Relaxed structures: IrWO5

One point defect at a time was put into IrWO5: O vacancy (next to 1 Ir and 1 W); W-on-Ir antisite; W interstitial. The perfect cell has 28 atoms. Its lattice was held, and the atoms relaxed.

A neutral W-on-Ir antisite in IrWO5 (Amm2), 28-atom cell, relaxed in r2SCAN:
28
Lattice="-6.1441 1.9606 -3.8047 6.1995 1.9606 -3.7138 0 -7.8423 0" pbc="T T T"
O -1.864 -3.921 -5.655
O 1.883 -3.909 -5.665
O -1.874 0 -5.652
O 1.959 -0.013 -5.659
O -3.854 -3.991 -3.8
W -1.782 -3.94 -3.771
Ir -4.235 -1.961 -3.791
O -2.18 -1.961 -3.776
W -1.782 0.018 -3.774
O -0.019 -0.021 -3.773
Ir 1.903 -0.02 -3.767
O -3.854 0.069 -3.776
W -4.367 1.961 -3.792
O -2.123 1.961 -3.775
O -0.02 -3.9 -3.747
Ir 1.903 -3.901 -3.724
O 3.968 -3.911 -3.735
O 2.326 -1.961 -3.742
W 4.368 -1.961 -3.727
O 6.148 -1.961 -3.714
O 3.968 -0.01 -3.726
O 2.277 1.961 -3.743
W 4.259 1.961 -3.728
O 6.119 1.961 -3.714
O -1.901 -3.921 -1.895
O -1.892 0 -1.892
O 1.931 -3.908 -1.831
O 1.854 -0.012 -1.826

A neutral W-on-Ir antisite in IrWO5 (Amm2), 28-atom cell, relaxed in PBEsol:
28
Lattice="-6.1328 1.9561 -3.8015 6.1882 1.9561 -3.7107 0 -7.8244 0" pbc="T T T"
O 1.954 -0.011 -5.655
O -1.858 -3.911 -5.65
O 1.885 -3.903 -5.649
O -1.864 -0.001 -5.648
O -3.847 -3.975 -3.794
W -1.787 -3.931 -3.769
Ir -4.235 -1.956 -3.787
O -2.185 -1.956 -3.772
W -1.787 0.019 -3.77
O -0.013 -0.019 -3.769
Ir 1.895 -0.017 -3.766
O -3.847 0.062 -3.775
W -4.344 1.956 -3.788
O -2.119 1.956 -3.772
O -0.013 -3.893 -3.744
Ir 1.895 -3.895 -3.718
O 3.952 -3.902 -3.732
O 2.317 -1.956 -3.739
W 4.356 -1.956 -3.724
O 6.144 -1.956 -3.711
O 3.951 -0.01 -3.722
O 2.267 1.956 -3.74
W 4.26 1.956 -3.725
O 6.117 1.956 -3.711
O -1.892 -3.911 -1.892
O -1.886 -0.001 -1.89
O 1.925 -3.901 -1.829
O 1.857 -0.009 -1.836
